Relaxed structures: Hf3S4Te2

Sheets with different numbers of layers were taken from layered Hf3S4Te2, stacked as in the bulk. Each sheet stands free in vacuum, and its atoms and in-plane lattice relaxed.

Hf3S4Te2 (C2/m), relaxed in rev-vdW-DF2 (CP2K):
{"group": "C2/m", "cell": {"a": 15.323, "b": 3.688, "c": 8.844, "beta": 108.6}, "sites": [["Hf", "2b", 0, 0.5, 0], ["Hf", "4i", 0.1691, 0, 0.3412], ["S", "4i", 0.0502, 0.5, 0.3057], ["S", "4i", 0.2103, 0, 0.638], ["Te", "4i", 0.1426, 0, 0.9971]]}

A sheet of Hf3S4Te2 (C2/m), 1 layer, relaxed in r2SCAN+D3(BJ) (our DFT code):
9
Lattice="3.7142 0 0 -1.8571 9.7136 0 0 0 16.8113" pbc="T T F"
Te 1.857 8.639 6.504
S 0 5.343 6.971
S 1.857 2.187 7.093
Hf 1.857 0 8.406
Hf 0 3.303 8.424
Hf 1.857 6.411 8.387
S 0 7.526 9.718
S 1.857 4.37 9.84
Te 0 1.075 10.307

A sheet of Hf3S4Te2 (C2/m), 1 layer, relaxed in rVV10 (our DFT code):
9
Lattice="3.7106 0 0 -1.8553 9.8199 0 0 0 16.8113" pbc="T T F"
Te 1.855 8.723 6.456
S 0 5.401 6.946
S 1.855 2.2 7.065
Hf 1.855 0 8.406
Hf 0 3.341 8.409
Hf 1.855 6.479 8.402
S 0 7.62 9.746
S 1.855 4.418 9.865
Te 0 1.097 10.355

A sheet of Hf3S4Te2 (C2/m), 1 layer, relaxed in rev-vdW-DF2 (CP2K):
9
Lattice="3.6721 0 0 -1.8361 9.6813 0 0 0 16.8113" pbc="T T F"
Te 1.836 8.608 6.459
S 0 5.319 6.951
S 1.836 2.175 7.078
Hf 1.836 0 8.406
Hf 0 3.293 8.425
Hf 1.836 6.389 8.386
S 0 7.507 9.734
S 1.836 4.363 9.861
Te 0 1.073 10.352

A sheet of Hf3S4Te2 (C2/m), 2 layers, relaxed in r2SCAN+D3(BJ) (our DFT code):
18
Lattice="3.711 0 0 -1.8555 9.7103 0 0 0 23.3933" pbc="T T F"
Te 1.856 8.678 6.492
S 0 5.422 6.987
S 1.856 2.26 7.086
Hf 1.856 0.062 8.384
Hf 0 3.373 8.417
Hf 1.856 6.482 8.414
S 0 7.603 9.741
S 1.856 4.432 9.848
Te 0 1.126 10.268
Te 1.856 2.643 13.125
S 1.856 9.047 13.545
S 0 5.877 13.652
Hf 1.856 0.395 14.977
Hf 0 3.707 15.009
Hf 1.856 6.997 14.979
S 0 1.509 16.307
S 0 8.058 16.406
Te 1.856 4.801 16.902

A sheet of Hf3S4Te2 (C2/m), 2 layers, relaxed in rVV10 (our DFT code):
18
Lattice="3.7247 0 0 -1.8623 9.8106 0 0 0 23.3933" pbc="T T F"
Te 1.862 8.74 6.442
S 0 5.469 6.964
S 1.862 2.263 7.054
Hf 1.862 0.047 8.374
Hf 0 3.398 8.397
Hf 1.862 6.532 8.43
S 0 7.676 9.768
S 1.862 4.46 9.87
Te 0 1.123 10.297
Te 1.862 2.685 13.096
S 1.862 9.159 13.523
S 0 5.942 13.626
Hf 1.862 0.41 14.997
Hf 0 3.76 15.019
Hf 1.862 7.086 14.963
S 0 1.544 16.339
S 0 8.149 16.429
Te 1.862 4.879 16.952

A sheet of Hf3S4Te2 (C2/m), 2 layers, relaxed in rev-vdW-DF2 (CP2K):
18
Lattice="3.6798 0 0 -1.8399 9.6829 0 0 0 23.3933" pbc="T T F"
Te 1.84 8.608 6.448
S 0 5.368 6.966
S 1.84 2.209 7.063
Hf 1.84 0.022 8.381
Hf 0 3.329 8.405
Hf 1.84 6.421 8.418
S 0 7.546 9.759
S 1.84 4.38 9.863
Te 0 1.081 10.297
Te 1.84 2.677 13.096
S 1.84 9.062 13.53
S 0 5.895 13.635
Hf 1.84 0.429 14.989
Hf 0 3.736 15.012
Hf 1.84 7.02 14.975
S 0 1.549 16.33
S 0 8.073 16.428
Te 1.84 4.833 16.946
